Relaxed structures: Al

Films of Al with (001) faces were cut to different thicknesses. Each has the bulk's composition, and bare surfaces. The in-plane lattice was held at the bulk's, and all atoms relaxed.

Al (P4132), relaxed in r2SCAN+D4:
{"group": "P4_132", "cell": {"a": 6.871}, "sites": [["Al", "8c", 0.0538, 0.0538, 0.0538], ["Al", "12d", 0.0545, 0.875, 0.6955]]}

The (001) surface of Al (P4132), 5.2 Å film, relaxed in r2SCAN:
15
Lattice="6.9005 0 0 0 6.9005 0 0 0 17.4612" pbc="T T F"
Al 5.435 1.514 6.44
Al 2.931 2.523 6.567
Al 1.188 0.619 7.126
Al 6.055 5.822 7.381
Al 0.263 3.332 7.473
Al 3.79 0.268 8.119
Al 2.59 4.726 8.118
Al 4.642 2.917 8.731
Al 6.451 0.865 9.343
Al 1.993 2.065 9.342
Al 5.058 5.439 9.988
Al 0.646 4.33 10.08
Al 2.345 6.364 10.335
Al 4.248 1.205 10.895
Al 3.239 3.71 11.021

The (001) surface of Al (P4132), 5.2 Å film, relaxed in PBEsol:
15
Lattice="6.938 0 0 0 6.938 0 0 0 17.4612" pbc="T T F"
Al 5.513 1.462 6.468
Al 2.985 2.48 6.546
Al 1.244 0.509 7.155
Al 0.337 3.296 7.369
Al 6.088 5.757 7.489
Al 2.633 4.773 8.065
Al 3.845 0.285 8.164
Al 4.742 3.007 8.731
Al 2.019 2.11 9.297
Al 6.507 0.898 9.396
Al 0.553 4.353 9.972
Al 5.031 5.541 10.092
Al 2.243 6.448 10.306
Al 4.215 1.25 10.915
Al 3.197 3.778 10.993

The (001) surface of Al (P4132), 5.2 Å film, relaxed in r2SCAN+D4:
15
Lattice="6.8713 0 0 0 6.8713 0 0 0 17.4612" pbc="T T F"
Al 5.431 1.479 6.448
Al 2.934 2.499 6.566
Al 1.202 0.571 7.133
Al 0.293 3.296 7.429
Al 6.022 5.757 7.422
Al 3.787 0.276 8.139
Al 2.587 4.716 8.111
Al 4.657 2.939 8.731
Al 1.994 2.069 9.322
Al 6.434 0.869 9.351
Al 0.603 4.304 10.039
Al 5.013 5.447 10.032
Al 2.289 6.355 10.329
Al 4.217 1.217 10.896
Al 3.197 3.713 11.013

The (001) surface of Al (P4132), 6.9 Å film, relaxed in r2SCAN:
20
Lattice="6.9005 0 0 0 6.9005 0 0 0 19.1956" pbc="T T F"
Al 5.596 1.329 6.556
Al 3.06 2.472 6.656
Al 1.267 0.431 7.198
Al 0.408 3.224 7.331
Al 6.039 5.632 7.484
Al 3.821 0.298 8.205
Al 2.616 4.755 8.203
Al 4.792 3.045 8.768
Al 2.061 2.084 9.247
Al 6.478 0.881 9.325
Al 0.423 4.331 9.871
Al 4.84 5.535 9.949
Al 2.108 6.495 10.427
Al 4.285 1.305 10.993
Al 3.079 3.748 10.99
Al 0.861 2.181 11.711
Al 6.492 6.675 11.865
Al 5.633 3.881 11.998
Al 3.841 5.923 12.539
Al 1.304 4.779 12.639

The (001) surface of Al (P4132), 6.9 Å film, relaxed in PBEsol:
20
Lattice="6.938 0 0 0 6.938 0 0 0 19.1956" pbc="T T F"
Al 3.139 2.393 6.625
Al 5.804 1.395 6.781
Al 0.574 3.443 7.138
Al 1.296 0.037 7.52
Al 5.791 5.579 7.498
Al 2.896 4.803 8.105
Al 3.881 0.416 8.331
Al 4.874 3.077 8.838
Al 2.016 2.191 9.12
Al 6.488 0.949 9.516
Al 0.45 4.418 9.68
Al 4.922 5.66 10.075
Al 2.064 6.546 10.358
Al 3.057 3.885 10.865
Al 4.042 1.334 11.091
Al 1.147 2.11 11.697
Al 5.642 3.506 11.675
Al 6.364 6.912 12.057
Al 1.134 4.864 12.415
Al 3.799 5.862 12.571

The (001) surface of Al (P4132), 6.9 Å film, relaxed in r2SCAN+D4:
20
Lattice="6.8713 0 0 0 6.8713 0 0 0 19.1956" pbc="T T F"
Al 5.581 1.318 6.559
Al 3.051 2.459 6.654
Al 1.269 0.409 7.209
Al 0.415 3.215 7.322
Al 5.996 5.598 7.492
Al 3.812 0.308 8.217
Al 2.612 4.742 8.2
Al 4.78 3.039 8.768
Al 2.052 2.083 9.237
Al 6.453 0.877 9.331
Al 0.419 4.312 9.865
Al 4.82 5.519 9.959
Al 2.091 6.475 10.427
Al 4.259 1.307 10.996
Al 3.059 3.744 10.979
Al 0.876 2.162 11.704
Al 6.456 6.651 11.874
Al 5.603 3.845 11.986
Al 3.821 5.895 12.541
Al 1.29 4.754 12.637

The (001) surface of Al (P4132), 8.7 Å film, relaxed in r2SCAN:
25
Lattice="6.9005 0 0 0 6.9005 0 0 0 20.93" pbc="T T F"
Al 5.6 1.272 6.552
Al 3.048 2.412 6.691
Al 1.286 0.29 7.327
Al 0.397 3.17 7.356
Al 5.975 5.559 7.565
Al 3.843 0.31 8.243
Al 2.58 4.772 8.228
Al 4.781 3.07 8.762
Al 2.063 2.096 9.247
Al 6.451 0.947 9.299
Al 0.364 4.342 9.933
Al 4.785 5.559 10.014
Al 2.098 6.527 10.465
Al 3.066 3.841 10.916
Al 4.284 1.361 10.997
Al 0.778 2.175 11.631
Al 6.53 6.562 11.683
Al 5.556 3.844 12.168
Al 1.416 4.783 12.686
Al 3.854 6.046 12.702
Al 3.067 2.651 13.365
Al 1.435 0.439 13.603
Al 5.455 1.328 13.574
Al 6.214 5.578 14.239
Al 0.453 3.025 14.378

The (001) surface of Al (P4132), 8.7 Å film, relaxed in PBEsol:
25
Lattice="6.938 0 0 0 6.938 0 0 0 20.93" pbc="T T F"
Al 5.636 1.285 6.546
Al 3.074 2.429 6.687
Al 1.285 0.28 7.323
Al 0.409 3.198 7.345
Al 5.996 5.578 7.551
Al 3.862 0.304 8.233
Al 2.595 4.8 8.217
Al 4.819 3.095 8.769
Al 2.074 2.1 9.246
Al 6.483 0.959 9.305
Al 0.364 4.376 9.922
Al 4.813 5.591 10.017
Al 2.11 6.562 10.465
Al 3.082 3.859 10.913
Al 4.296 1.37 11.008
Al 0.776 2.19 11.625
Al 6.572 6.599 11.683
Al 5.578 3.853 12.161
Al 1.43 4.81 12.697
Al 3.872 6.077 12.713
Al 3.094 2.677 13.379
Al 1.454 0.45 13.607
Al 5.475 1.325 13.585
Al 6.243 5.599 14.243
Al 0.449 3.037 14.384

The (001) surface of Al (P4132), 8.7 Å film, relaxed in r2SCAN+D4:
25
Lattice="6.8713 0 0 0 6.8713 0 0 0 20.93" pbc="T T F"
Al 5.578 1.263 6.555
Al 3.037 2.406 6.691
Al 1.28 0.282 7.33
Al 0.398 3.159 7.354
Al 5.936 5.53 7.565
Al 2.575 4.753 8.23
Al 3.826 0.314 8.25
Al 4.765 3.056 8.769
Al 2.053 2.09 9.244
Al 6.426 0.935 9.302
Al 0.361 4.326 9.93
Al 4.764 5.538 10.018
Al 2.087 6.502 10.465
Al 3.051 3.825 10.912
Al 4.263 1.357 11
Al 0.782 2.163 11.628
Al 6.499 6.536 11.686
Al 5.533 3.824 12.161
Al 1.404 4.763 12.68
Al 3.836 6.014 12.7
Al 3.059 2.653 13.365
Al 1.436 0.438 13.6
Al 5.43 1.32 13.576
Al 6.183 5.552 14.239
Al 0.455 3.011 14.375

The (001) surface of Al (P4132), 10.4 Å film, relaxed in r2SCAN:
30
Lattice="6.9005 0 0 0 6.9005 0 0 0 22.6644" pbc="T T F"
Al 5.619 1.365 6.619
Al 3.075 2.473 6.746
Al 1.294 0.384 7.29
Al 0.439 3.205 7.387
Al 6.076 5.634 7.601
Al 3.836 0.303 8.213
Al 2.563 4.785 8.26
Al 4.818 3.11 8.797
Al 6.471 0.968 9.344
Al 2.083 2.09 9.296
Al 0.371 4.269 9.997
Al 4.801 5.573 9.996
Al 2.093 6.504 10.473
Al 4.254 1.345 10.943
Al 3.082 3.841 10.949
Al 0.803 2.106 11.721
Al 6.532 6.51 11.716
Al 5.543 3.847 12.191
Al 1.351 4.778 12.669
Al 3.821 6.082 12.668
Al 3.021 2.483 13.32
Al 5.533 1.36 13.368
Al 1.368 0.34 13.867
Al 6.013 5.565 14.404
Al 0.386 3.147 14.451
Al 2.626 4.717 15.063
Al 3.889 0.245 15.277
Al 4.745 3.067 15.375
Al 6.526 0.978 15.919
Al 2.169 2.085 16.046

The (001) surface of Al (P4132), 10.4 Å film, relaxed in PBEsol:
30
Lattice="6.938 0 0 0 6.938 0 0 0 22.6644" pbc="T T F"
Al 5.65 1.388 6.625
Al 3.098 2.492 6.742
Al 1.296 0.378 7.279
Al 0.454 3.236 7.37
Al 6.101 5.658 7.585
Al 3.85 0.297 8.199
Al 2.578 4.822 8.242
Al 4.858 3.138 8.797
Al 2.087 2.098 9.294
Al 6.506 0.967 9.35
Al 0.374 4.302 9.988
Al 4.83 5.61 9.994
Al 2.101 6.544 10.475
Al 4.267 1.357 10.948
Al 3.101 3.866 10.941
Al 0.798 2.112 11.717
Al 6.57 6.541 11.724
Al 5.57 3.863 12.19
Al 1.361 4.797 12.67
Al 3.843 6.105 12.676
Al 3.037 2.502 13.314
Al 5.556 1.371 13.371
Al 1.389 0.331 13.867
Al 6.047 5.585 14.423
Al 0.381 3.172 14.465
Al 2.632 4.749 15.08
Al 3.923 0.233 15.295
Al 4.765 3.091 15.385
Al 6.567 0.977 15.922
Al 2.181 2.081 16.039

The (001) surface of Al (P4132), 10.4 Å film, relaxed in r2SCAN+D4:
30
Lattice="6.8713 0 0 0 6.8713 0 0 0 22.6644" pbc="T T F"
Al 5.599 1.344 6.616
Al 3.065 2.462 6.745
Al 1.291 0.367 7.3
Al 0.438 3.187 7.387
Al 6.036 5.598 7.607
Al 3.823 0.307 8.225
Al 2.555 4.765 8.262
Al 4.8 3.096 8.801
Al 6.446 0.957 9.347
Al 2.074 2.084 9.295
Al 0.366 4.251 9.995
Al 4.78 5.55 10.004
Al 2.083 6.478 10.475
Al 4.239 1.34 10.948
Al 3.067 3.824 10.947
Al 0.803 2.096 11.717
Al 6.502 6.483 11.718
Al 5.518 3.829 12.19
Al 1.344 4.757 12.66
Al 3.801 6.056 12.67
Al 3.01 2.479 13.317
Al 5.51 1.352 13.37
Al 1.364 0.34 13.864
Al 0.387 3.129 14.439
Al 5.991 5.542 14.402
Al 2.6 4.709 15.057
Al 3.873 0.249 15.277
Al 4.727 3.069 15.364
Al 6.501 0.973 15.92
Al 2.163 2.091 16.049
